Relaxed structures: TaNbMo2S8

A uniaxial stress strained TaNbMo2S8 along [010]. Positive strain is tensile. Indices refer to the conventional cell of the ordered crystal (Pm). The atoms and the rest of the lattice relaxed, so that the only stress is the imposed one.

TaNbMo2S8 (Pm), relaxed in r2SCAN+D3(BJ):
{"group": "Pm", "cell": {"a": 5.656, "b": 3.259, "c": 12.203, "beta": 99.03}, "sites": [["Mo", "1a", 0.9976, 0, 0.9995], ["Mo", "1b", 0.9964, 0.5, 0.4996], ["Nb", "1a", 0.5044, 0, 0.4996], ["S", "1a", 0.1189, 0, 0.3734], ["S", "1a", 0.2043, 0, 0.6261], ["S", "1a", 0.6258, 0, 0.8709], ["S", "1a", 0.7131, 0, 0.1285], ["S", "1b", 0.1202, 0.5, 0.8731], ["S", "1b", 0.2057, 0.5, 0.1262], ["S", "1b", 0.6272, 0.5, 0.3707], ["S", "1b", 0.7148, 0.5, 0.629], ["Ta", "1b", 0.5034, 0.5, 0.9995]]}

TaNbMo2S8 (Pm), relaxed in rVV10:
{"group": "Pm", "cell": {"a": 5.732, "b": 3.303, "c": 12.289, "beta": 99.09}, "sites": [["Mo", "1a", 0.9983, 0, 0.9995], ["Mo", "1b", 0.997, 0.5, 0.4996], ["Nb", "1a", 0.5039, 0, 0.4996], ["S", "1a", 0.1189, 0, 0.3723], ["S", "1a", 0.2051, 0, 0.6273], ["S", "1a", 0.6254, 0, 0.87], ["S", "1a", 0.7134, 0, 0.1294], ["S", "1b", 0.1198, 0.5, 0.8719], ["S", "1b", 0.2062, 0.5, 0.1275], ["S", "1b", 0.6267, 0.5, 0.3698], ["S", "1b", 0.7149, 0.5, 0.6299], ["Ta", "1b", 0.5024, 0.5, 0.9995]]}

TaNbMo2S8 (Pm), -1.2% uniaxial strain along [010], relaxed in r2SCAN+D3(BJ):
{"group": "Pm", "cell": {"a": 5.675, "b": 3.22, "c": 12.222, "beta": 99.21}, "sites": [["Mo", "1a", 0.9971, 0, 0.9995], ["Mo", "1b", 0.9959, 0.5, 0.4996], ["Nb", "1a", 0.5037, 0, 0.4996], ["S", "1a", 0.1185, 0, 0.3732], ["S", "1a", 0.2056, 0, 0.6263], ["S", "1a", 0.6252, 0, 0.8706], ["S", "1a", 0.7143, 0, 0.1288], ["S", "1b", 0.1196, 0.5, 0.8729], ["S", "1b", 0.2069, 0.5, 0.1264], ["S", "1b", 0.6266, 0.5, 0.3704], ["S", "1b", 0.716, 0.5, 0.6293], ["Ta", "1b", 0.5026, 0.5, 0.9995]]}

TaNbMo2S8 (Pm), -1.2% uniaxial strain along [010], relaxed in rVV10:
{"group": "Pm", "cell": {"a": 5.75, "b": 3.263, "c": 12.32, "beta": 99.26}, "sites": [["Mo", "1a", 0.9977, 0, 0.9995], ["Mo", "1b", 0.9964, 0.5, 0.4996], ["Nb", "1a", 0.5032, 0, 0.4996], ["S", "1a", 0.1185, 0, 0.3722], ["S", "1a", 0.2062, 0, 0.6274], ["S", "1a", 0.6249, 0, 0.8698], ["S", "1a", 0.7145, 0, 0.1296], ["S", "1b", 0.1193, 0.5, 0.8718], ["S", "1b", 0.2073, 0.5, 0.1276], ["S", "1b", 0.6262, 0.5, 0.3696], ["S", "1b", 0.7161, 0.5, 0.6301], ["Ta", "1b", 0.5018, 0.5, 0.9995]]}

TaNbMo2S8 (Pm), -2.4% uniaxial strain along [010], relaxed in r2SCAN+D3(BJ):
{"group": "Pm", "cell": {"a": 5.691, "b": 3.18, "c": 12.242, "beta": 99.36}, "sites": [["Mo", "1a", 0.9966, 0, 0.9995], ["Mo", "1b", 0.9954, 0.5, 0.4996], ["Nb", "1a", 0.5031, 0, 0.4996], ["S", "1a", 0.1181, 0, 0.373], ["S", "1a", 0.2066, 0, 0.6265], ["S", "1a", 0.6248, 0, 0.8703], ["S", "1a", 0.7152, 0, 0.129], ["S", "1b", 0.1192, 0.5, 0.8727], ["S", "1b", 0.2078, 0.5, 0.1266], ["S", "1b", 0.6262, 0.5, 0.3701], ["S", "1b", 0.717, 0.5, 0.6296], ["Ta", "1b", 0.5019, 0.5, 0.9995]]}

TaNbMo2S8 (Pm), -2.4% uniaxial strain along [010], relaxed in rVV10:
{"group": "Pm", "cell": {"a": 5.767, "b": 3.224, "c": 12.347, "beta": 99.42}, "sites": [["Mo", "1a", 0.9972, 0, 0.9995], ["Mo", "1b", 0.9959, 0.5, 0.4996], ["Nb", "1a", 0.5026, 0, 0.4996], ["S", "1a", 0.118, 0, 0.372], ["S", "1a", 0.2073, 0, 0.6275], ["S", "1a", 0.6244, 0, 0.8695], ["S", "1a", 0.7155, 0, 0.1298], ["S", "1b", 0.1188, 0.5, 0.8716], ["S", "1b", 0.2083, 0.5, 0.1277], ["S", "1b", 0.6257, 0.5, 0.3694], ["S", "1b", 0.7171, 0.5, 0.6303], ["Ta", "1b", 0.5011, 0.5, 0.9995]]}

TaNbMo2S8 (Pm), -3.6% uniaxial strain along [010], relaxed in r2SCAN+D3(BJ):
{"group": "Pm", "cell": {"a": 5.707, "b": 3.141, "c": 12.263, "beta": 99.48}, "sites": [["Mo", "1a", 0.9961, 0, 0.9995], ["Mo", "1b", 0.9948, 0.5, 0.4996], ["Nb", "1a", 0.5024, 0, 0.4996], ["S", "1a", 0.1179, 0, 0.3728], ["S", "1a", 0.2075, 0, 0.6267], ["S", "1a", 0.6245, 0, 0.87], ["S", "1a", 0.7161, 0, 0.1293], ["S", "1b", 0.1189, 0.5, 0.8725], ["S", "1b", 0.2087, 0.5, 0.1268], ["S", "1b", 0.6259, 0.5, 0.3697], ["S", "1b", 0.7179, 0.5, 0.6299], ["Ta", "1b", 0.5012, 0.5, 0.9995]]}

TaNbMo2S8 (Pm), -3.6% uniaxial strain along [010], relaxed in rVV10:
{"group": "Pm", "cell": {"a": 5.783, "b": 3.184, "c": 12.376, "beta": 99.56}, "sites": [["Mo", "1a", 0.9966, 0, 0.9995], ["Mo", "1b", 0.9954, 0.5, 0.4996], ["Nb", "1a", 0.502, 0, 0.4996], ["S", "1a", 0.1177, 0, 0.3718], ["S", "1a", 0.2084, 0, 0.6277], ["S", "1a", 0.6239, 0, 0.8693], ["S", "1a", 0.7165, 0, 0.13], ["S", "1b", 0.1183, 0.5, 0.8715], ["S", "1b", 0.2093, 0.5, 0.1278], ["S", "1b", 0.6253, 0.5, 0.3691], ["S", "1b", 0.7182, 0.5, 0.6306], ["Ta", "1b", 0.5004, 0.5, 0.9994]]}

TaNbMo2S8 (Pm), -3.6% uniaxial strain along [010], other dimensions held, relaxed in r2SCAN+D3(BJ):
{"group": "Pm", "cell": {"a": 5.658, "b": 3.141, "c": 12.201, "beta": 99.05}, "sites": [["Mo", "1a", 0.9964, 0, 0.9995], ["Mo", "1b", 0.9952, 0.5, 0.4997], ["Nb", "1a", 0.5027, 0, 0.4996], ["S", "1a", 0.1193, 0, 0.3719], ["S", "1a", 0.2061, 0, 0.6276], ["S", "1a", 0.6258, 0, 0.8692], ["S", "1a", 0.7144, 0, 0.1301], ["S", "1b", 0.1202, 0.5, 0.8716], ["S", "1b", 0.2071, 0.5, 0.1277], ["S", "1b", 0.6272, 0.5, 0.3689], ["S", "1b", 0.7162, 0.5, 0.6308], ["Ta", "1b", 0.5014, 0.5, 0.9994]]}

TaNbMo2S8 (Pm), -3.6% uniaxial strain along [010], other dimensions held, relaxed in rVV10:
{"group": "Pm", "cell": {"a": 5.732, "b": 3.184, "c": 12.289, "beta": 99.09}, "sites": [["Mo", "1a", 0.9971, 0, 0.9997], ["Mo", "1b", 0.9957, 0.5, 0.4994], ["Nb", "1a", 0.5021, 0, 0.4994], ["S", "1a", 0.1192, 0, 0.3706], ["S", "1a", 0.2066, 0, 0.6286], ["S", "1a", 0.6256, 0, 0.8684], ["S", "1a", 0.7147, 0, 0.1312], ["S", "1b", 0.1198, 0.5, 0.8705], ["S", "1b", 0.2075, 0.5, 0.1292], ["S", "1b", 0.6268, 0.5, 0.3678], ["S", "1b", 0.7162, 0.5, 0.6315], ["Ta", "1b", 0.5006, 0.5, 0.9996]]}
